Crystal record: As2CuO4 (P4/ncc)

As2CuO4 was derived from Bi2CuO4 (P4/ncc) by replacing Bi by As.

Method
The geometry is from r2SCAN (our DFT code, 500 eV cutoff) under symmetry constraints. Values from the hybrid HSE06 (our DFT code) and PBEsol (our DFT code) follow a separate relaxation.

Computing times, on virtual CPUs of a shared AMD EPYC server
Method | k-points | One run
r2SCAN (our DFT code) | 4×4×5 | 1.9 min on 2 CPUs
PBEsol (our DFT code) | 4×4×5 | 76 s on 2 CPUs
r2SCAN+D3(BJ)-ATM (our DFT code) | 4×4×5 | 3.9 min on 6 CPUs
mBEEF (VASP) | 4×4×5 | not given
HSE06 (our DFT code) | 2×2×3 | 97 s on 4 CPUs
HISS (our DFT code) | 2×2×3 | 94 s on 4 CPUs
PBEsol+DMFT (w2dynamics) | 8×4×4 | not given
One run is the wall time to compute the 28-atom cell from scratch, at fixed geometry with those k-points, plus any analysis of its bands, orbitals and charges, which differs between methods. Semilocal runs correct the energies, forces and stresses of HSE06 (our DFT code) and HISS (our DFT code) for a coarse k-mesh, and a single run's time leaves them out. DMFT's k-points and times are for primitive cells, which can have fewer atoms, and one run covers its bands and all the iterations of its loop.

The HSE06 k-mesh is coarse, which can put its gap about 0.05 eV off. Bulk As2CuO4 was computed with parallel spins. At its relaxed geometry under PBEsol, the lower of two antiparallel starts ends about 30 meV per magnetic atom lower, so the moment, gap and stability given are not the ground state's.

Structure
The crystal is tetragonal, P4/ncc (No. 130, origin choice 1), with a = 8.433 Å, c = 5.214 Å. Its sites are O 16g (0.374, 0.192, 0.087); Cu 4c (1/2, 0, 0.084); As 8f (0.184, 0.184, 1/4).

Properties
Property | r2SCAN | HSE06 | PBEsol
Band gap (eV) | 0.57 | 2.18 | 0.00
Formation energy (eV/atom) | −1.055 | −0.986 | −0.996
Spin moment per atom (μB) | 0.14 | 0.14 | 0.13
Volume per atom (Å³) | 13.24 | 13.35 | 13.11
Bulk modulus (GPa) | n/a | n/a | 70

In r2SCAN the valence edge is mainly O p; the conduction edge is mainly Cu d. The hybrid HISS in our DFT code disagrees on the band gap, giving 2.97 eV. Dynamical mean-field theory (PBEsol+DMFT in w2dynamics; U = 9.4 eV and J = 0.98 eV on Cu d; a static U of 2 eV on As p and 8 eV on O p) describes the paramagnet at 600 K. Such results depend on U and J, and a gap is typically 0.6 eV off. The paramagnet is an insulator, whose states are 14% Cu d just below the gap and 80% just above. It has a gap of about 2.6 eV and unscreened d moments of up to 0.8 μB.

Experiment
A sample of this composition has been made, with a cell that fits P42/mbc (quoted by Caslin et al., 2014).

Stability
At 0 K, r2SCAN finds no imaginary vibration at the zone centre, though the machine-learned potential SevenNet-0 finds it unstable, with imaginary vibration at the zone centre (down to 59i cm⁻¹).